Crystal record: MnZrO2Br2 (Pmm2)

The starting structure is that of VOCl (Pmmn), with V replaced by equal parts of Mn and Zr and Cl replaced by Br in one ordered arrangement.

The geometry is from rev-vdW-DF2 (VASP, 520 eV cutoff) under symmetry constraints. Single-point runs followed with LDA+U (Quantum ESPRESSO; U = 4 eV on Mn 3d with ortho-atomic projectors) and r2SCAN+rVV10 (VASP).

Computing times, on virtual CPUs of a shared server
Method | k-points | One run
rev-vdW-DF2 (VASP) | 6×6×4 | not given
LDA+U (Quantum ESPRESSO) | 6×6×4 | 4.6 min on 8 CPUs
r2SCAN+rVV10 (VASP) | 6×6×4 | not given
One run is the wall time to compute the 12-atom cell from scratch, at fixed geometry with those k-points, plus any analysis of its bands, orbitals and charges, which differs between methods.

The formation energy's elemental references include the Br2 molecule and antiferromagnetic fcc Mn. Bulk MnZrO2Br2 was computed with one antiparallel order, which can lower its symmetry. At its relaxed geometry under rev-vdW-DF2, the parallel order ends about 55 meV per magnetic atom higher, and no other order was tried.

The crystal is orthorhombic (Pmm2). Its 12-atom cell in POSCAR format:
MnZrO2Br2
1.0
-3.6107 -3.9824 0
-3.6107 3.9824 0
0 0 -8.5915
O Mn Br Zr
4 2 4 2
Direct
0 0 0.0261
0.5 0 0.9487
0.5 0.5 0.0261
0 0.5 0.9487
0.75 0.25 0.1314
0.25 0.75 0.1314
0.5 0 0.3349
0 0 0.6593
0 0.5 0.3349
0.5 0.5 0.6593
0.75 0.75 0.8996
0.25 0.25 0.8996

Property | Method and value
Band gap (eV) | rev-vdW-DF2 gives 1.45, LDA+U gives 2.29, r2SCAN+rVV10 gives 2.22
Formation energy (eV/atom) | rev-vdW-DF2 gives −2.166
Volume per atom (Å³) | rev-vdW-DF2 gives 20.59
Harmonic-mean electron mass (m_e) | rev-vdW-DF2 gives 1.929

In rev-vdW-DF2 the gap is nearly direct; the valence edge is mainly Mn d and Br p; the conduction edge is mainly Zr d and Mn d.